Relaxed structures: CoNiGe2

Shear strain was applied to CoNiGe2 between [100] and [010]. The strain is the decrease of the right angle between them, in hundredths of a radian. Indices refer to the conventional cell of the ordered crystal (Pmc21). Only the atoms relaxed in the strained cells.

CoNiGe2 (Pmc21), +1.12% shear strain between [100] and [010], relaxed in PBE (GPAW):
{"group": "P2_1", "cell": {"a": 3.424, "b": 5.306, "c": 5.943, "beta": 90.64}, "sites": [["Co", "2a", 0.4992, 0.9942, 0.4489], ["Ge", "2a", 0.002, 0.1937, 0.6605], ["Ge", "2a", 0.4984, 0.8087, 0.827], ["Ni", "2a", 0.001, 0.0034, 0.0571]]}

CoNiGe2 (Pmc21), +2.25% shear strain between [100] and [010], relaxed in PBE (GPAW):
{"group": "P2_1", "cell": {"a": 3.424, "b": 5.306, "c": 5.944, "beta": 91.29}, "sites": [["Co", "2a", 0.4983, 0.9942, 0.449], ["Ge", "2a", 0.0041, 0.1938, 0.6606], ["Ge", "2a", 0.4968, 0.8085, 0.827], ["Ni", "2a", 0.0021, 0.0034, 0.057]]}

CoNiGe2 (Pmc21), +3.38% shear strain between [100] and [010], relaxed in PBE (GPAW):
{"group": "P2_1", "cell": {"a": 3.424, "b": 5.306, "c": 5.944, "beta": 91.94}, "sites": [["Co", "2a", 0.4975, 0.9943, 0.4491], ["Ge", "2a", 0.0062, 0.194, 0.6606], ["Ge", "2a", 0.4951, 0.8083, 0.827], ["Ni", "2a", 0.0031, 0.0034, 0.0568]]}
